Relaxed structures: ZrTiSe4

A uniaxial stress strained ZrTiSe4 along [100]. Positive strain is tensile. The atoms and the rest of the lattice relaxed, so that the only stress is the imposed one.

ZrTiSe4 (I-4m2), -1.5% uniaxial strain along [100], relaxed in PBEsol (Quantum ESPRESSO):
{"group": "Imm2", "cell": {"a": 5.102, "b": 5.188, "c": 10.544}, "sites": [["Se", "2a", 0, 0, 0.5004], ["Se", "2a", 0, 0, 0.9978], ["Se", "2b", 0, 0.5, 0.2411], ["Se", "2b", 0, 0.5, 0.7617], ["Ti", "2b", 0, 0.5, 0.0015], ["Zr", "2a", 0, 0, 0.2475]]}

ZrTiSe4 (I-4m2), +1.5% uniaxial strain along [100], relaxed in PBEsol (Quantum ESPRESSO):
{"group": "Imm2", "cell": {"a": 5.171, "b": 5.257, "c": 10.454}, "sites": [["Se", "2a", 0, 0, 0.5018], ["Se", "2a", 0, 0, 0.9972], ["Se", "2b", 0, 0.5, 0.2416], ["Se", "2b", 0, 0.5, 0.7598], ["Ti", "2b", 0, 0.5, 0.001], ["Zr", "2a", 0, 0, 0.2486]]}

ZrTiSe4 (I-4m2), +3% uniaxial strain along [100], relaxed in PBEsol (Quantum ESPRESSO):
{"group": "Imm2", "cell": {"a": 5.163, "b": 5.335, "c": 10.415}, "sites": [["Se", "2a", 0, 0, 0.5019], ["Se", "2a", 0, 0, 0.9964], ["Se", "2b", 0, 0.5, 0.2424], ["Se", "2b", 0, 0.5, 0.7599], ["Ti", "2b", 0, 0.5, 0.0018], ["Zr", "2a", 0, 0, 0.2475]]}

ZrTiSe4 (I-4m2), +3% uniaxial strain along [100], other dimensions held, relaxed in PBEsol (Quantum ESPRESSO):
{"group": "Imm2", "cell": {"a": 5.179, "b": 5.335, "c": 10.491}, "sites": [["Se", "2a", 0, 0, 0.2408], ["Se", "2a", 0, 0, 0.7615], ["Se", "2b", 0, 0.5, 0.5003], ["Se", "2b", 0, 0.5, 0.9981], ["Ti", "2a", 0, 0, 0.0018], ["Zr", "2b", 0, 0.5, 0.2475]]}
